Relaxed structures: Ag2Cu

In Ag2Cu, one Ag atom in 24 (site 1 of 3) was replaced by Li or Cd. All runs used one cell of 36 atoms, in which the atoms and the lattice relaxed.

Li substituting for Ag (site 1 of 3) in Ag2Cu (P-3m1), 1 in 24, relaxed in r2SCAN:
{"group": "P3m1", "cell": {"a": 5.649, "c": 20.054}, "sites": [["Ag", "1a", 0, 0, 0.6794], ["Ag", "1b", "1/3", "2/3", 0.2009], ["Ag", "1b", "1/3", "2/3", 0.5598], ["Ag", "1c", "2/3", "1/3", 0.4387], ["Ag", "1c", "2/3", "1/3", 0.8002], ["Ag", "3d", 0.1661, 0.3322, 0.4385], ["Ag", "3d", 0.1666, 0.3332, 0.8003], ["Ag", "3d", 0.3323, 0.1662, 0.201], ["Ag", "3d", 0.3334, 0.1667, 0.559], ["Ag", "3d", 0.5, 0, 0.3199], ["Ag", "3d", 0.5, 0.0001, 0.6797], ["Cu", "1a", 0, 0, 0.0003], ["Cu", "1b", "1/3", "2/3", 0.907], ["Cu", "1c", "2/3", "1/3", 0.0932], ["Cu", "3d", 0.0016, 0.5008, 0.0006], ["Cu", "3d", 0.1663, 0.3325, 0.094], ["Cu", "3d", 0.3343, 0.1671, 0.9072], ["Li", "1a", 0, 0, 0.3199]]}

Li substituting for Ag (site 1 of 3) in Ag2Cu (P-3m1), 1 in 24, relaxed in PBEsol:
{"group": "P3m1", "cell": {"a": 5.59, "c": 19.892}, "sites": [["Ag", "1a", 0, 0, 0.6786], ["Ag", "1b", "1/3", "2/3", 0.2023], ["Ag", "1b", "1/3", "2/3", 0.5596], ["Ag", "1c", "2/3", "1/3", 0.4391], ["Ag", "1c", "2/3", "1/3", 0.7987], ["Ag", "3d", 0.1662, 0.3324, 0.439], ["Ag", "3d", 0.1666, 0.3333, 0.7988], ["Ag", "3d", 0.3325, 0.1662, 0.2023], ["Ag", "3d", 0.3334, 0.1667, 0.5588], ["Ag", "3d", 0.5, 0, 0.3208], ["Ag", "3d", 0.5001, 0.0001, 0.6788], ["Cu", "1a", 0, 0, 0.0004], ["Cu", "1b", "1/3", "2/3", 0.9058], ["Cu", "1c", "2/3", "1/3", 0.0943], ["Cu", "3d", 0.0012, 0.5006, 0.0005], ["Cu", "3d", 0.1664, 0.3328, 0.0951], ["Cu", "3d", 0.3339, 0.167, 0.9059], ["Li", "1a", 0, 0, 0.3209]]}

Li substituting for Ag (site 1 of 3) in Ag2Cu (P-3m1), 1 in 24, relaxed in HSE06:
{"group": "P3m1", "cell": {"a": 5.716, "c": 20.214}, "sites": [["Ag", "1a", 0, 0, 0.6784], ["Ag", "1b", "1/3", "2/3", 0.2026], ["Ag", "1b", "1/3", "2/3", 0.5598], ["Ag", "1c", "2/3", "1/3", 0.4391], ["Ag", "1c", "2/3", "1/3", 0.7984], ["Ag", "3d", 0.1662, 0.3323, 0.4391], ["Ag", "3d", 0.1666, 0.3332, 0.7985], ["Ag", "3d", 0.3324, 0.1662, 0.2025], ["Ag", "3d", 0.3334, 0.1667, 0.5588], ["Ag", "3d", 0.5, 0, 0.321], ["Ag", "3d", 0.5, 0.0001, 0.6787], ["Cu", "1a", 0, 0, 0.0003], ["Cu", "1b", "1/3", "2/3", 0.9055], ["Cu", "1c", "2/3", "1/3", 0.0946], ["Cu", "3d", 0.0012, 0.5006, 0.0005], ["Cu", "3d", 0.1665, 0.3329, 0.0954], ["Cu", "3d", 0.3342, 0.1671, 0.9056], ["Li", "1a", 0, 0, 0.3209]]}

Cd substituting for Ag (site 1 of 3) in Ag2Cu (P-3m1), 1 in 24, relaxed in r2SCAN:
{"group": "P3m1", "cell": {"a": 5.675, "c": 20.081}, "sites": [["Ag", "1a", 0, 0, 0.6806], ["Ag", "1b", "1/3", "2/3", 0.1993], ["Ag", "1b", "1/3", "2/3", 0.561], ["Ag", "1c", "2/3", "1/3", 0.4405], ["Ag", "1c", "2/3", "1/3", 0.8005], ["Ag", "3d", 0.1667, 0.3334, 0.8004], ["Ag", "3d", 0.1672, 0.3344, 0.4412], ["Ag", "3d", 0.3334, 0.1667, 0.5606], ["Ag", "3d", 0.3342, 0.1671, 0.1986], ["Ag", "3d", 0.5, 0, 0.3201], ["Ag", "3d", 0.5001, 0.0002, 0.6806], ["Cd", "1a", 0, 0, 0.3202], ["Cu", "1a", 0, 0, 0.9997], ["Cu", "1b", "1/3", "2/3", 0.9066], ["Cu", "1c", "2/3", "1/3", 0.092], ["Cu", "3d", 0.0005, 0.5003, 0.9994], ["Cu", "3d", 0.1671, 0.3342, 0.0924], ["Cu", "3d", 0.3331, 0.1666, 0.9067]]}

Cd substituting for Ag (site 1 of 3) in Ag2Cu (P-3m1), 1 in 24, relaxed in PBEsol:
{"group": "P3m1", "cell": {"a": 5.615, "c": 19.914}, "sites": [["Ag", "1a", 0, 0, 0.6797], ["Ag", "1b", "1/3", "2/3", 0.2008], ["Ag", "1b", "1/3", "2/3", 0.5608], ["Ag", "1c", "2/3", "1/3", 0.4408], ["Ag", "1c", "2/3", "1/3", 0.7991], ["Ag", "3d", 0.1667, 0.3333, 0.7989], ["Ag", "3d", 0.1672, 0.3344, 0.4415], ["Ag", "3d", 0.3334, 0.1667, 0.5603], ["Ag", "3d", 0.3342, 0.1671, 0.2], ["Ag", "3d", 0.5, 0, 0.3209], ["Ag", "3d", 0.5001, 0.0002, 0.6797], ["Cd", "1a", 0, 0, 0.3211], ["Cu", "1a", 0, 0, 0.9997], ["Cu", "1b", "1/3", "2/3", 0.9054], ["Cu", "1c", "2/3", "1/3", 0.0932], ["Cu", "3d", 0.0004, 0.5002, 0.9994], ["Cu", "3d", 0.1671, 0.3343, 0.0935], ["Cu", "3d", 0.333, 0.1665, 0.9055]]}

Cd substituting for Ag (site 1 of 3) in Ag2Cu (P-3m1), 1 in 24, relaxed in HSE06:
{"group": "P3m1", "cell": {"a": 5.742, "c": 20.241}, "sites": [["Ag", "1a", 0, 0, 0.6796], ["Ag", "1b", "1/3", "2/3", 0.2011], ["Ag", "1b", "1/3", "2/3", 0.5607], ["Ag", "1c", "2/3", "1/3", 0.4409], ["Ag", "1c", "2/3", "1/3", 0.7987], ["Ag", "3d", 0.1667, 0.3334, 0.7986], ["Ag", "3d", 0.1672, 0.3344, 0.4415], ["Ag", "3d", 0.3334, 0.1667, 0.5604], ["Ag", "3d", 0.3342, 0.1671, 0.2003], ["Ag", "3d", 0.5, 0, 0.3211], ["Ag", "3d", 0.5001, 0.0002, 0.6796], ["Cd", "1a", 0, 0, 0.3212], ["Cu", "1a", 0, 0, 0.9996], ["Cu", "1b", "1/3", "2/3", 0.9051], ["Cu", "1c", "2/3", "1/3", 0.0935], ["Cu", "3d", 0.0002, 0.5001, 0.9994], ["Cu", "3d", 0.1671, 0.3341, 0.0938], ["Cu", "3d", 0.3331, 0.1666, 0.9052]]}
